Relaxed structures from a DFT study of interstitial F in ZnO (P63mc)

They can include metastable forms and reference structures, such as a clean host or a free molecule. Learned potentials proposed many of the starting structures, and made any amorphous part.

A periodic cell (FO36Zn36, net moment 1 μB), relaxed in DD-RSH-CAM:
73
Lattice="9.7064 0 0 4.8532 8.406 0 0 0 10.4233" pbc="T T T"
Zn 6.476 1.863 0.003
Zn 4.854 4.67 0.002
O 9.633 1.934 1.775
O 6.49 7.384 1.792
O 3.221 1.858 1.925
O 6.472 1.858 1.974
O 4.848 4.67 1.973
O 8.082 4.665 1.963
O 11.319 4.672 1.958
O 9.708 7.462 1.959
O 12.952 7.475 1.972
Zn 1.554 0.903 2.096
Zn 9.702 3.721 2.55
Zn 4.847 0.926 2.559
Zn 8.139 0.942 2.604
Zn 3.228 3.73 2.559
Zn 6.463 3.727 2.578
Zn 8.076 6.539 2.552
Zn 11.332 6.54 2.581
Zn 4.885 6.567 2.598
F 0.689 0.446 3.764
O 4.865 0.927 4.542
O 3.239 3.748 4.543
O 9.701 3.684 4.542
O 8.05 6.546 4.544
O 8.021 0.935 4.594
O 6.463 3.731 4.56
O 4.833 6.489 4.589
O 11.295 6.518 4.558
Zn 8.088 4.661 5.148
Zn 6.46 1.875 5.195
Zn 9.627 1.855 5.244
Zn 11.309 4.649 5.169
Zn 4.856 4.662 5.194
Zn 9.684 7.467 5.172
Zn 12.923 7.459 5.16
Zn 3.469 2.002 5.3
Zn 6.435 7.39 5.256
O 1.816 1.016 5.435
O 8.065 4.651 7.124
O 11.31 4.66 7.149
O 12.91 7.447 7.143
O 6.431 1.864 7.169
O 9.632 1.866 7.244
O 4.833 4.635 7.168
O 9.695 7.457 7.152
O 3.27 1.883 7.28
O 6.439 7.397 7.256
Zn 1.593 0.914 7.739
Zn 4.865 0.893 7.835
Zn 8.026 0.896 7.78
Zn 6.458 3.725 7.8
Zn 9.682 3.748 7.768
Zn 3.21 3.76 7.832
Zn 4.793 6.498 7.789
Zn 8.095 6.5 7.776
Zn 11.305 6.521 7.789
O 8.044 0.905 9.746
O 9.7 3.776 9.733
O 8.121 6.508 9.742
O 1.61 0.926 9.762
O 4.862 0.917 9.8
O 3.229 3.747 9.799
O 6.465 3.729 9.781
O 4.811 6.511 9.755
O 11.322 6.533 9.769
Zn 9.655 1.891 10.241
Zn 3.245 1.87 10.334
Zn 6.469 7.413 10.252
Zn 8.084 4.662 10.41
Zn 11.31 4.675 10.405
Zn 9.708 7.453 10.407
Zn 12.934 7.466 10.418
